Relaxed structures: VRuCoSi3

In VRuCoSi3, every Co atom was replaced by Ni, Pd or Ir. Each began in the structure of VRuCoSi3, and the atoms and the lattice relaxed within its symmetry.

VRuCoSi3 (Pmm2), unstable to distortion according to a learned potential, relaxed in PBEsol:
{"group": "Pmm2", "cell": {"a": 3.771, "b": 3.851, "c": 5.727}, "sites": [["Co", "1a", 0, 0, 0.0011], ["Ru", "1d", 0.5, 0.5, 0.4946], ["Si", "1b", 0, 0.5, 0.2249], ["Si", "1b", 0, 0.5, 0.7717], ["Si", "1c", 0.5, 0, 0.7648], ["V", "1c", 0.5, 0, 0.2428]]}

VRuCoSi3 (Pmm2), unstable to distortion according to a learned potential, relaxed in r2SCAN+rVV10:
{"group": "Pmm2", "cell": {"a": 3.765, "b": 3.858, "c": 5.742}, "sites": [["Co", "1a", 0, 0, 0.0018], ["Ru", "1d", 0.5, 0.5, 0.4935], ["Si", "1b", 0, 0.5, 0.2236], ["Si", "1b", 0, 0.5, 0.7738], ["Si", "1c", 0.5, 0, 0.7645], ["V", "1c", 0.5, 0, 0.2428]]}

VRuNiSi3 (Pmm2), relaxed in PBEsol:
{"group": "Pmm2", "cell": {"a": 3.839, "b": 3.864, "c": 5.678}, "sites": [["Ni", "1a", 0, 0, 0.0015], ["Ru", "1d", 0.5, 0.5, 0.5052], ["Si", "1b", 0, 0.5, 0.2327], ["Si", "1c", 0.5, 0, 0.2409], ["Si", "1c", 0.5, 0, 0.7684], ["V", "1b", 0, 0.5, 0.7513]]}

VRuNiSi3 (Pmm2), relaxed in r2SCAN+rVV10:
{"group": "Pmm2", "cell": {"a": 3.851, "b": 3.858, "c": 5.688}, "sites": [["Ni", "1a", 0, 0, 0.0012], ["Ru", "1d", 0.5, 0.5, 0.5058], ["Si", "1b", 0, 0.5, 0.234], ["Si", "1c", 0.5, 0, 0.2387], ["Si", "1c", 0.5, 0, 0.7697], ["V", "1b", 0, 0.5, 0.7506]]}

VRuPdSi3 (Pmm2), relaxed in PBEsol:
{"group": "Pmm2", "cell": {"a": 3.931, "b": 3.987, "c": 5.837}, "sites": [["Pd", "1a", 0, 0, 0.0001], ["Ru", "1d", 0.5, 0.5, 0.5056], ["Si", "1b", 0, 0.5, 0.2507], ["Si", "1c", 0.5, 0, 0.2598], ["Si", "1c", 0.5, 0, 0.7468], ["V", "1b", 0, 0.5, 0.737]]}

VRuPdSi3 (Pmm2), relaxed in r2SCAN+rVV10:
{"group": "Pmm2", "cell": {"a": 3.938, "b": 3.99, "c": 5.851}, "sites": [["Pd", "1a", 0, 0, 0.9993], ["Ru", "1d", 0.5, 0.5, 0.5063], ["Si", "1b", 0, 0.5, 0.2515], ["Si", "1c", 0.5, 0, 0.2596], ["Si", "1c", 0.5, 0, 0.746], ["V", "1b", 0, 0.5, 0.7372]]}

VRuIrSi3 (Pmm2), relaxed in PBEsol:
{"group": "Pmm2", "cell": {"a": 3.917, "b": 3.987, "c": 5.81}, "sites": [["Ir", "1a", 0, 0, 0.9992], ["Ru", "1d", 0.5, 0.5, 0.5032], ["Si", "1b", 0, 0.5, 0.2486], ["Si", "1c", 0.5, 0, 0.2571], ["Si", "1c", 0.5, 0, 0.7457], ["V", "1b", 0, 0.5, 0.7462]]}

VRuIrSi3 (Pmm2), relaxed in r2SCAN+rVV10:
{"group": "Pmm2", "cell": {"a": 3.923, "b": 3.989, "c": 5.82}, "sites": [["Ir", "1a", 0, 0, 0.9987], ["Ru", "1d", 0.5, 0.5, 0.5039], ["Si", "1b", 0, 0.5, 0.2486], ["Si", "1c", 0.5, 0, 0.2565], ["Si", "1c", 0.5, 0, 0.7461], ["V", "1b", 0, 0.5, 0.7462]]}

VRuPdSi3 (Pmm2), held on the lattice of VRuCoSi3, relaxed in r2SCAN:
{"group": "Pmm2", "cell": {"a": 3.773, "b": 3.866, "c": 5.75}, "sites": [["Pd", "1a", 0, 0, 0.9993], ["Ru", "1d", 0.5, 0.5, 0.4961], ["Si", "1b", 0, 0.5, 0.2449], ["Si", "1b", 0, 0.5, 0.7508], ["Si", "1c", 0.5, 0, 0.7414], ["V", "1c", 0.5, 0, 0.2676]]}

VRuPdSi3 (Pmm2), held on the lattice of VRuCoSi3, relaxed in PBEsol:
{"group": "Pmm2", "cell": {"a": 3.771, "b": 3.851, "c": 5.727}, "sites": [["Pd", "1a", 0, 0, 0.9988], ["Ru", "1d", 0.5, 0.5, 0.4966], ["Si", "1b", 0, 0.5, 0.2453], ["Si", "1b", 0, 0.5, 0.7499], ["Si", "1c", 0.5, 0, 0.7424], ["V", "1c", 0.5, 0, 0.267]]}

VRuPdSi3 (Pmm2), held on the lattice of VRuCoSi3, relaxed in r2SCAN+rVV10:
{"group": "Pmm2", "cell": {"a": 3.766, "b": 3.858, "c": 5.741}, "sites": [["Pd", "1a", 0, 0, 0.9993], ["Ru", "1d", 0.5, 0.5, 0.4961], ["Si", "1b", 0, 0.5, 0.2448], ["Si", "1b", 0, 0.5, 0.7509], ["Si", "1c", 0.5, 0, 0.7415], ["V", "1c", 0.5, 0, 0.2674]]}
